Orthorhombic Hf3ZrN2 from first principles

Hf3ZrN2 was built from Hf3ZrN2 (Amm2; itself made from Hf2N by substitution) by rearranging the Zr and Hf atoms into a pattern of space group Immm.

How was it computed?
PBE: plane-wave DFT, gave the structure
SevenNet-l3i5: machine-learned potential, relaxed for itself

Computing times, on virtual CPUs of a shared Intel Xeon (Granite Rapids) server
Method | k-points | One run
PBE | 6×6×6 | 2.3 min on 1 CPU
r2SCAN | 6×6×6 | 3.2 min on 2 CPUs
SevenNet-l3i5 | n/a | under 1 s on 1 CPU
One run is the wall time to compute the 12-atom cell from scratch, at fixed geometry with those k-points, plus any analysis of its bands, orbitals and charges, which differs between methods.

A machine-learned potential finds that this structure, once disturbed, distorts and gains at least 6 meV per atom. The density of states is a broadened average over interpolated bands, and can be 20% or more from the value at the Fermi level itself. The k-mesh alone can make changes of about 3% in the density of states, so its trend here is hardly resolved.

Where are the atoms?
The crystal is orthorhombic (Immm). Its primitive cell in extended XYZ format, in Å:
12
Lattice="3.2733 -3.7697 3.8245 -3.2733 3.7979 3.7964 -3.2733 -3.7697 3.8245" pbc="T T T"
N 3.244 -3.77 3.85
N 0.029 -3.77 3.85
N -1.637 -3.755 7.661
N -1.637 0.014 3.836
Zr -4.91 0.023 6.091
Zr -1.637 -3.764 5.406
Hf -1.637 0.023 6.09
Hf -0.002 -1.532 3.842
Hf -3.271 -1.532 3.842
Hf -3.275 -2.209 7.655
Hf -3.271 1.561 3.831
Hf 1.637 -3.764 5.407

What is known of its stability?
At 0 K, SevenNet-l3i5 finds no imaginary vibration at the zone centre.

What does the calculation predict?
Property | PBE | SevenNet-l3i5
Formation energy (eV/atom) | −1.207 | −1.271
Volume per atom (Å³) | 15.73 | 15.76
Bulk modulus (GPa) | n/a | 176
Density of states within 0.4 eV of E_F (states/eV per atom) | 0.44 | n/a

It has no band gap in PBE, and the states at the Fermi level are mainly Hf d and Zr d.